Relaxed structures: CsF2

In CsF2, every Cs atom was replaced by K or Rb. Each began in the structure of CsF2, and the atoms and the lattice relaxed within its symmetry.

CsF2 (I4/mmm), relaxed in WC (Quantum ESPRESSO):
{"group": "I4/mmm", "cell": {"a": 4.164, "c": 7.114}, "sites": [["Cs", "2a", 0, 0, 0], ["F", "4e", 0, 0, 0.3561]]}

CsF2 (I4/mmm), relaxed in MS1 (VASP):
{"group": "I4/mmm", "cell": {"a": 4.274, "c": 7.454}, "sites": [["Cs", "2a", 0, 0, 0], ["F", "4e", 0, 0, 0.3647]]}

KF2 (I4/mmm), relaxed in r2SCAN (our DFT code):
{"group": "I4/mmm", "cell": {"a": 3.637, "c": 7.375}, "sites": [["F", "4e", 0, 0, 0.367], ["K", "2a", 0, 0, 0]]}

KF2 (I4/mmm), relaxed in PBEsol (our DFT code):
{"group": "I4/mmm", "cell": {"a": 3.651, "c": 7.385}, "sites": [["F", "4e", 0, 0, 0.3683], ["K", "2a", 0, 0, 0]]}

KF2 (I4/mmm), relaxed in MS1 (VASP):
{"group": "I4/mmm", "cell": {"a": 3.702, "c": 7.533}, "sites": [["F", "4e", 0, 0, 0.3692], ["K", "2a", 0, 0, 0]]}

KF2 (I4/mmm), relaxed in r2SCAN+SOC (our DFT code):
{"group": "I4/mmm", "cell": {"a": 3.638, "c": 7.379}, "sites": [["F", "4e", 0, 0, 0.3671], ["K", "2a", 0, 0, 0]]}

KF2 (I4/mmm), relaxed in HSE06 (our DFT code):
{"group": "I4/mmm", "cell": {"a": 3.703, "c": 7.542}, "sites": [["F", "4e", 0, 0, 0.3716], ["K", "2a", 0, 0, 0]]}

RbF2 (I4/mmm), relaxed in WC (Quantum ESPRESSO):
{"group": "I4/mmm", "cell": {"a": 3.921, "c": 7.372}, "sites": [["F", "4e", 0, 0, 0.3678], ["Rb", "2a", 0, 0, 0]]}

RbF2 (I4/mmm), relaxed in MS1 (VASP):
{"group": "I4/mmm", "cell": {"a": 3.961, "c": 7.604}, "sites": [["F", "4e", 0, 0, 0.3699], ["Rb", "2a", 0, 0, 0]]}

RbF2 (I4/mmm), held on the lattice of CsF2, relaxed in r2SCAN (our DFT code):
{"group": "I4/mmm", "cell": {"a": 4.176, "c": 7.299}, "sites": [["F", "4e", 0, 0, 0.3657], ["Rb", "2a", 0, 0, 0]]}

RbF2 (I4/mmm), held on the lattice of CsF2, relaxed in PBEsol (our DFT code):
{"group": "I4/mmm", "cell": {"a": 4.152, "c": 7.115}, "sites": [["F", "4e", 0, 0, 0.3635], ["Rb", "2a", 0, 0, 0]]}

RbF2 (I4/mmm), held on the lattice of CsF2, relaxed in MS1 (VASP):
{"group": "I4/mmm", "cell": {"a": 4.272, "c": 7.454}, "sites": [["F", "4e", 0, 0, 0.3677], ["Rb", "2a", 0, 0, 0]]}

RbF2 (I4/mmm), held on the lattice of CsF2, relaxed in r2SCAN+SOC (our DFT code):
{"group": "I4/mmm", "cell": {"a": 4.169, "c": 7.287}, "sites": [["F", "4e", 0, 0, 0.3656], ["Rb", "2a", 0, 0, 0]]}

RbF2 (I4/mmm), held on the lattice of CsF2, relaxed in HSE06 (our DFT code):
{"group": "I4/mmm", "cell": {"a": 4.282, "c": 7.17}, "sites": [["F", "4e", 0, 0, 0.3649], ["Rb", "2a", 0, 0, 0]]}
